Relaxed structures: TiCo2NiSi2

Films of TiCo2NiSi2 with (100) faces were cut to different thicknesses. Each has the bulk's composition, and bare surfaces. Indices refer to the conventional cell of the ordered crystal (Pmn21). The in-plane lattice was held at the bulk's, and all atoms relaxed.

TiCo2NiSi2 (Pmn21), relaxed in r2SCAN:
{"group": "Pmn2_1", "cell": {"a": 3.612, "b": 5.813, "c": 6.78}, "sites": [["Co", "2a", 0, 0.3898, 0.0618], ["Co", "2a", 0, 0.9166, 0.4559], ["Ni", "2a", 0, 0.2959, 0.6653], ["Si", "2a", 0, 0.5526, 0.3672], ["Si", "2a", 0, 0.9951, 0.1341], ["Ti", "2a", 0, 0.7572, 0.8157]]}

TiCo2NiSi2 (Pmn21), relaxed in PBEsol:
{"group": "Pmn2_1", "cell": {"a": 3.61, "b": 5.767, "c": 6.773}, "sites": [["Co", "2a", 0, 0.3902, 0.0607], ["Co", "2a", 0, 0.9162, 0.4561], ["Ni", "2a", 0, 0.2943, 0.6666], ["Si", "2a", 0, 0.5494, 0.3675], ["Si", "2a", 0, 0.9935, 0.1343], ["Ti", "2a", 0, 0.7599, 0.8148]]}

The (100) surface of TiCo2NiSi2 (Pmn21), 3.6 Å film, relaxed in r2SCAN:
12
Lattice="5.8124 0 0 0 6.7817 0 0 0 14.8058" pbc="T T F"
Si 5.737 5.934 5.893
Ti 0.206 1.675 6.1
Co 0.373 3.983 6.855
Si 3.457 0.666 7.044
Co 4.059 5.31 7.253
Ni 1.657 6.168 7.346
Ni 4.155 2.777 7.459
Co 1.753 1.919 7.553
Si 2.355 4.057 7.762
Co 5.44 0.592 7.951
Ti 5.607 5.066 8.706
Si 0.075 2.543 8.913

The (100) surface of TiCo2NiSi2 (Pmn21), 3.6 Å film, relaxed in PBEsol:
12
Lattice="5.7673 0 0 0 6.7737 0 0 0 14.8058" pbc="T T F"
Si 5.684 5.933 5.893
Ti 0.207 1.683 6.108
Co 0.375 3.973 6.84
Si 3.449 0.664 6.951
Co 4.01 5.291 7.247
Ni 1.644 6.166 7.349
Ni 4.124 2.779 7.457
Co 1.757 1.904 7.559
Si 2.318 4.051 7.855
Co 5.392 0.586 7.966
Ti 5.56 5.069 8.697
Si 0.083 2.546 8.913

The (100) surface of TiCo2NiSi2 (Pmn21), 5.4 Å film, relaxed in r2SCAN:
18
Lattice="5.8124 0 0 0 6.7817 0 0 0 16.6116" pbc="T T F"
Si 2.569 4.134 6.325
Si 0.286 6.033 6.394
Co 3.798 6.029 6.504
Ti 1.451 1.484 6.625
Co 0.318 3.79 6.553
Ni 3.913 2.251 6.94
Co 5.445 0.373 8.306
Si 3.202 0.547 8.306
Si 5.678 2.554 8.306
Co 2.056 3.137 8.306
Ti 4.343 4.765 8.306
Ni 1.67 5.609 8.306
Ni 3.913 2.251 9.671
Ti 1.451 1.484 9.987
Co 0.318 3.79 10.058
Co 3.798 6.029 10.107
Si 0.286 6.033 10.218
Si 2.569 4.134 10.286

The (100) surface of TiCo2NiSi2 (Pmn21), 5.4 Å film, relaxed in PBEsol:
18
Lattice="5.7673 0 0 0 6.7737 0 0 0 16.6116" pbc="T T F"
Si 2.562 4.133 6.335
Si 0.285 6.02 6.397
Co 0.305 3.778 6.547
Co 3.746 6.054 6.504
Ti 1.437 1.492 6.604
Ni 3.895 2.232 6.915
Co 5.407 0.368 8.306
Si 3.157 0.561 8.306
Si 5.632 2.548 8.306
Co 2.052 3.113 8.306
Ti 4.336 4.77 8.306
Ni 1.653 5.575 8.306
Ni 3.895 2.232 9.697
Ti 1.437 1.492 10.008
Co 0.305 3.778 10.065
Co 3.746 6.054 10.107
Si 0.285 6.02 10.214
Si 2.562 4.133 10.277

The (100) surface of TiCo2NiSi2 (Pmn21), 7.2 Å film, relaxed in r2SCAN:
24
Lattice="5.8124 0 0 0 6.7817 0 0 0 18.4173" pbc="T T F"
Si 2.585 4.105 6.34
Si 0.343 5.974 6.293
Co 3.837 5.981 6.48
Ti 1.284 1.518 6.586
Co 0.402 3.77 6.708
Ni 4.096 2.352 6.877
Co 5.438 0.385 8.122
Si 3.217 0.733 8.161
Ti 4.304 4.726 8.244
Ni 1.754 5.603 8.258
Co 2.186 2.981 8.35
Si 5.705 2.562 8.507
Si 0.107 5.953 9.91
Co 3.627 6.372 10.067
Ti 1.508 1.335 10.174
Ni 4.059 2.212 10.16
Co 0.374 3.776 10.296
Si 2.595 4.124 10.256
Ni 1.717 5.743 11.54
Co 5.411 0.379 11.709
Ti 4.529 4.908 11.831
Co 1.975 2.59 11.937
Si 3.228 0.714 12.077
Si 5.469 2.583 12.124

The (100) surface of TiCo2NiSi2 (Pmn21), 7.2 Å film, relaxed in PBEsol:
24
Lattice="5.7673 0 0 0 6.7737 0 0 0 18.4173" pbc="T T F"
Si 2.584 4.108 6.342
Si 0.327 5.951 6.3
Co 3.76 6.043 6.487
Ti 1.282 1.514 6.586
Co 0.401 3.743 6.695
Ni 4.071 2.324 6.857
Co 5.401 0.381 8.118
Si 3.174 0.747 8.193
Ti 4.302 4.729 8.222
Co 2.179 2.969 8.346
Ni 1.732 5.576 8.263
Si 5.66 2.557 8.506
Si 0.107 5.944 9.912
Co 3.588 6.356 10.072
Ti 1.465 1.342 10.195
Ni 4.036 2.189 10.154
Si 2.594 4.134 10.224
Co 0.367 3.767 10.299
Ni 1.696 5.71 11.56
Co 5.366 0.357 11.722
Ti 4.486 4.9 11.831
Co 2.007 2.656 11.93
Si 3.183 0.721 12.076
Si 5.441 2.565 12.117
